Relaxed structures: LaRhGa

One point defect at a time was put into LaRhGa: La vacancy; Rh-on-La antisite; H interstitial. The perfect cell has 24 atoms. Its lattice was held, and the atoms relaxed.

LaRhGa (P4/nmm), relaxed in PBEsol:
{"group": "P4/nmm", "origin": 2, "cell": {"a": 4.284, "c": 7.083}, "sites": [["Ga", "2c", 0.25, 0.25, 0.8098], ["La", "2c", 0.25, 0.25, 0.3108], ["Rh", "2a", 0.25, 0.75, 0]]}

LaRhGa (P4/nmm), relaxed in r2SCAN+D3(BJ)-ATM:
{"group": "P4/nmm", "origin": 2, "cell": {"a": 4.319, "c": 7.133}, "sites": [["Ga", "2c", 0.25, 0.25, 0.8128], ["La", "2c", 0.25, 0.25, 0.31], ["Rh", "2a", 0.25, 0.75, 0]]}

A neutral La vacancy in LaRhGa (P4/nmm), 24-atom cell, relaxed in r2SCAN:
{"group": "I4mm", "cell": {"a": 8.669, "c": 14.373}, "sites": [["Ga", "2a", 0, 0, 0.4081], ["Ga", "2a", 0, 0, 0.9075], ["Ga", "4b", 0, 0.5, 0.4101], ["Ga", "8c", 0.247, 0.247, 0.0921], ["La", "2a", 0, 0, 0.6547], ["La", "4b", 0, 0.5, 0.1489], ["La", "8c", 0.2477, 0.2477, 0.3464], ["Rh", "8d", 0, 0.2448, 0.0004], ["Rh", "8d", 0, 0.2481, 0.5001]]}

A neutral La vacancy in LaRhGa (P4/nmm), 24-atom cell, relaxed in PBEsol:
{"group": "I4mm", "cell": {"a": 8.569, "c": 14.166}, "sites": [["Ga", "2a", 0, 0, 0.4055], ["Ga", "2a", 0, 0, 0.9023], ["Ga", "4b", 0, 0.5, 0.4085], ["Ga", "8c", 0.2455, 0.2455, 0.0951], ["La", "2a", 0, 0, 0.6555], ["La", "4b", 0, 0.5, 0.1502], ["La", "8c", 0.2477, 0.2477, 0.3453], ["Rh", "8d", 0, 0.2439, 0.9996], ["Rh", "8d", 0, 0.2476, 0.501]]}

A neutral La vacancy in LaRhGa (P4/nmm), 24-atom cell, relaxed in r2SCAN+D3(BJ)-ATM:
{"group": "I4mm", "cell": {"a": 8.638, "c": 14.265}, "sites": [["Ga", "2a", 0, 0, 0.407], ["Ga", "2a", 0, 0, 0.9061], ["Ga", "4b", 0, 0.5, 0.4096], ["Ga", "8c", 0.2466, 0.2466, 0.0931], ["La", "2a", 0, 0, 0.6557], ["La", "4b", 0, 0.5, 0.15], ["La", "8c", 0.2474, 0.2474, 0.3452], ["Rh", "8d", 0, 0.2445, 0.0005], ["Rh", "8d", 0, 0.2479, 0.5003]]}

A neutral Rh-on-La antisite in LaRhGa (P4/nmm), 24-atom cell, relaxed in r2SCAN:
{"group": "I4mm", "cell": {"a": 8.669, "c": 14.373}, "sites": [["Ga", "2a", 0, 0, 0.4198], ["Ga", "2a", 0, 0, 0.8915], ["Ga", "4b", 0, 0.5, 0.41], ["Ga", "8c", 0.2274, 0.2274, 0.0995], ["La", "2a", 0, 0, 0.6485], ["La", "4b", 0, 0.5, 0.1496], ["La", "8c", 0.2428, 0.2428, 0.3468], ["Rh", "2a", 0, 0, 0.1285], ["Rh", "8d", 0, 0.2396, 0.9934], ["Rh", "8d", 0, 0.2513, 0.5084]]}

A neutral Rh-on-La antisite in LaRhGa (P4/nmm), 24-atom cell, relaxed in PBEsol:
{"group": "I4mm", "cell": {"a": 8.569, "c": 14.166}, "sites": [["Ga", "2a", 0, 0, 0.4162], ["Ga", "2a", 0, 0, 0.8887], ["Ga", "4b", 0, 0.5, 0.4084], ["Ga", "8c", 0.2278, 0.2278, 0.1017], ["La", "2a", 0, 0, 0.6495], ["La", "4b", 0, 0.5, 0.1514], ["La", "8c", 0.2433, 0.2433, 0.3451], ["Rh", "2a", 0, 0, 0.1317], ["Rh", "8d", 0, 0.2392, 0.9933], ["Rh", "8d", 0, 0.2512, 0.5084]]}

A neutral Rh-on-La antisite in LaRhGa (P4/nmm), 24-atom cell, relaxed in r2SCAN+D3(BJ)-ATM:
{"group": "I4mm", "cell": {"a": 8.638, "c": 14.265}, "sites": [["Ga", "2a", 0, 0, 0.4183], ["Ga", "2a", 0, 0, 0.891], ["Ga", "4b", 0, 0.5, 0.4093], ["Ga", "8c", 0.2276, 0.2276, 0.1003], ["La", "2a", 0, 0, 0.6492], ["La", "4b", 0, 0.5, 0.1507], ["La", "8c", 0.2427, 0.2427, 0.3454], ["Rh", "2a", 0, 0, 0.1308], ["Rh", "8d", 0, 0.2396, 0.9936], ["Rh", "8d", 0, 0.2512, 0.5082]]}

A neutral H interstitial in LaRhGa (P4/nmm), 24-atom cell, relaxed in r2SCAN:
{"group": "I-4m2", "cell": {"a": 8.669, "c": 14.373}, "sites": [["Ga", "8i", 0, 0.2476, 0.9073], ["Ga", "8i", 0, 0.2476, 0.4095], ["H", "2c", 0, 0.5, 0.25], ["La", "8i", 0, 0.25, 0.6541], ["La", "8i", 0, 0.2608, 0.1572], ["Rh", "2a", 0, 0, 0], ["Rh", "2b", 0, 0, 0.5], ["Rh", "4f", 0, 0.5, 0.5017], ["Rh", "8g", 0.2487, 0.2487, 0]]}

A neutral H interstitial in LaRhGa (P4/nmm), 24-atom cell, relaxed in PBEsol:
{"group": "I-4m2", "cell": {"a": 8.569, "c": 14.166}, "sites": [["Ga", "8i", 0, 0.2479, 0.9049], ["Ga", "8i", 0, 0.2485, 0.4067], ["H", "2c", 0, 0.5, 0.25], ["La", "8i", 0, 0.2501, 0.6554], ["La", "8i", 0, 0.259, 0.1584], ["Rh", "2a", 0, 0, 0], ["Rh", "2b", 0, 0, 0.5], ["Rh", "4f", 0, 0.5, 0.5018], ["Rh", "8g", 0.2489, 0.2489, 0]]}

A neutral H interstitial in LaRhGa (P4/nmm), 24-atom cell, relaxed in r2SCAN+D3(BJ)-ATM:
{"group": "I-4m2", "cell": {"a": 8.638, "c": 14.265}, "sites": [["Ga", "8i", 0, 0.2477, 0.4087], ["Ga", "8i", 0, 0.2477, 0.9064], ["H", "2c", 0, 0.5, 0.25], ["La", "8i", 0, 0.25, 0.6553], ["La", "8i", 0, 0.2601, 0.158], ["Rh", "2a", 0, 0, 0], ["Rh", "2b", 0, 0, 0.5], ["Rh", "4f", 0, 0.5, 0.5018], ["Rh", "8g", 0.2487, 0.2487, 0]]}
